Computed properties of W6Si3CN2 (P2)

This crystal was derived from W2SiN (Pmm2; itself made from Mo2CN by substitution) by replacing 33.3% of the N by C in an ordered pattern.

Method
The geometry is from r2SCAN (our DFT code, 500 eV cutoff) under symmetry constraints. Values from the hybrid HSE06 (our DFT code) and PBEsol (our DFT code) follow a separate relaxation.

Computing times, on virtual CPUs of a shared AMD EPYC server
Method | k-points | One run
r2SCAN (our DFT code) | 8×5×5 | 2 min on 1 CPU
PBEsol (our DFT code) | 8×5×5 | 66 s on 1 CPU
LAK (VASP) | 8×5×5 | not given
r2SCAN-L (VASP) | 8×5×5 | not given
HSE06 (our DFT code) | 8×5×5 | 2.6 min on 6 CPUs
One run is the wall time to compute the 12-atom cell from scratch, at fixed geometry with those k-points, plus any analysis of its bands, orbitals and charges, which differs between methods.

The formation energy's elemental references include diamond-cubic C. HSE06 tends to make a metal's bands too wide and its moments too large, so a GGA is often nearer to measurement. The density of states is a broadened average over interpolated bands, and can be 20% or more from the value at the Fermi level itself.

Structure
The crystal is monoclinic (P2). Its primitive cell in extended XYZ format, in Å:
12
Lattice="-2.7865 -3.0185 0 0 0 -6.1464 5.5748 -3.0203 0" pbc="T T T"
C 2.788 -4.529 -3.053
N 0.001 -4.528 -3.063
N 0.001 -1.51 -3.063
Si -2.78 -3.022 -0.123
Si 2.781 -3.017 -0.123
Si 0.001 -3.019 -0.122
W 4.171 -4.528 -4.724
W 1.405 -4.531 -4.724
W 1.394 -1.51 -4.738
W -1.398 -3.015 -2.336
W 4.181 -3.02 -2.328
W 1.4 -3.023 -2.336

Properties
Formation energy (eV/atom): r2SCAN gives 0.034, HSE06 gives 0.084, PBEsol gives −0.066
Volume per atom (Å³): r2SCAN gives 12.93, HSE06 gives 12.80, PBEsol gives 12.76
Bulk modulus (GPa): r2SCAN gives 270, PBEsol gives 273
Density of states within 0.4 eV of E_F (states/eV per atom): r2SCAN gives 0.38, HSE06 gives 0.30, PBEsol gives 0.42
Shear modulus (GPa): r2SCAN gives 105, PBEsol gives 93
Debye temperature from elasticity (K): r2SCAN gives 402, PBEsol gives 379

It has no band gap in r2SCAN, and the states at the Fermi level are mainly W d. It has none in HSE06 either.

Stability
At 0 K, PBEsol finds no imaginary vibration at the zone centre. In r2SCAN it is unstable against its elements.